Crystal record: Ti4Ni4In2BiSb (I-4)

This crystal was built from Ti2Ni2InSb (I-42d) by replacing 50% of the Sb by Bi in an ordered pattern.

Our DFT code relaxed the cell in HSE06, with our DFT code's soft PAW datasets, plane waves to 420 eV, Gaussian smearing of 0.02 eV, and energies, forces and stresses corrected to twice the k-points along each axis by r2SCAN's change. That geometry also served for G0W0@r2SCAN (VASP). A copy was also relaxed with r2SCAN (our DFT code).

Computing times, on virtual CPUs of a shared AMD EPYC server
Method | k-points | One run
HSE06 (our DFT code) | 4×4×4 | 2 min on 2 CPUs
r2SCAN (our DFT code) | 6×6×6 | 2 min on 1 CPU
r2SCAN+rVV10 (our DFT code) | 6×6×6 | 1.9 min on 2 CPUs
HISS (our DFT code) | 3×3×3 | 66 s on 2 CPUs
G0W0@r2SCAN (VASP) | 3×3×3 | not given
evGW0@r2SCAN (VASP) | 3×3×3 | not given
One run is the wall time to compute the 12-atom cell from scratch, at fixed geometry with those k-points, plus any analysis of its bands, orbitals and charges, which differs between methods. Semilocal runs correct the energies, forces and stresses of HSE06 (our DFT code) and HISS (our DFT code) for a coarse k-mesh, and a single run's time leaves them out.

The G0W0@r2SCAN k-mesh misses a band edge, which was reached by a step of 0.17 eV along the r2SCAN bands. The properties listed below are for a state with no moment on Ni. Spin-orbit coupling is left out of the properties listed below, though the crystal holds Bi and Sb.

The crystal is tetragonal (I-4). Its primitive cell in POSCAR format:
Ti4Ni4In2BiSb
1.0
-2.9563 2.9563 5.9264
2.9563 -2.9563 5.9264
2.9563 2.9563 -5.9264
Ti Ni In Bi Sb
4 4 2 1 1
Direct
0.9942 0.4942 0.5
0.5058 0.0058 0.5
0.7538 0.7538 0
0.2462 0.2462 0
0.6214 0.6218 0.4889
0.3782 0.8671 0.9996
0.1329 0.1324 0.5111
0.8676 0.3786 0.0004
0.75 0.25 0.5
0 0 0
0.25 0.75 0.5
0.5 0.5 0

Method | Band gap (eV) | Formation energy (eV/atom) | Volume per atom (Å³) | Harmonic-mean hole mass (m_e)
HSE06 | 0.56 | −0.471 | 17.26 | n/a
G0W0@r2SCAN | 0.79 | n/a | n/a | n/a
r2SCAN | 0.50 | −0.465 | 17.46 | 0.88

In HSE06 the gap is direct. The self-consistent evGW0@r2SCAN in the program VASP gives a band gap of 0.81 eV.

At 0 K, HSE06 finds no imaginary vibration at the zone centre.